Relaxed structures: CoFe

In CoFe, every Co atom was replaced by Ni or Pt. Each began in the structure of CoFe, and the atoms and the lattice relaxed within its symmetry.

CoFe (Pm-3m), spin-polarized, relaxed in RPBE (GPAW):
{"group": "Pm-3m", "cell": {"a": 2.877}, "sites": [["Co", "1b", 0.5, 0.5, 0.5], ["Fe", "1a", 0, 0, 0]]}

NiFe (Pm-3m), spin-polarized, unstable to distortion according to a learned potential, relaxed in RPBE (GPAW):
{"group": "Pm-3m", "cell": {"a": 2.885}, "sites": [["Fe", "1a", 0, 0, 0], ["Ni", "1b", 0.5, 0.5, 0.5]]}

PtFe (Pm-3m), spin-polarized, not the ground state, unstable to distortion according to a learned potential, relaxed in PBE (VASP):
{"group": "Pm-3m", "cell": {"a": 3.056}, "sites": [["Fe", "1a", 0, 0, 0], ["Pt", "1b", 0.5, 0.5, 0.5]]}

PtFe (Pm-3m), spin-polarized, not the ground state, unstable to distortion according to a learned potential, relaxed in RPBE (GPAW):
{"group": "Pm-3m", "cell": {"a": 3.087}, "sites": [["Fe", "1a", 0, 0, 0], ["Pt", "1b", 0.5, 0.5, 0.5]]}

PtFe (Pm-3m), spin-polarized, not the ground state, unstable to distortion according to a learned potential, relaxed in r2SCAN+rVV10 (VASP):
{"group": "Pm-3m", "cell": {"a": 3.042}, "sites": [["Fe", "1a", 0, 0, 0], ["Pt", "1b", 0.5, 0.5, 0.5]]}

PtFe (Pm-3m), held on the lattice of CoFe, spin-polarized, relaxed in PBE (VASP):
{"group": "Pm-3m", "cell": {"a": 2.841}, "sites": [["Fe", "1a", 0, 0, 0], ["Pt", "1b", 0.5, 0.5, 0.5]]}

PtFe (Pm-3m), held on the lattice of CoFe, spin-polarized, relaxed in RPBE (GPAW):
{"group": "Pm-3m", "cell": {"a": 2.877}, "sites": [["Fe", "1a", 0, 0, 0], ["Pt", "1b", 0.5, 0.5, 0.5]]}
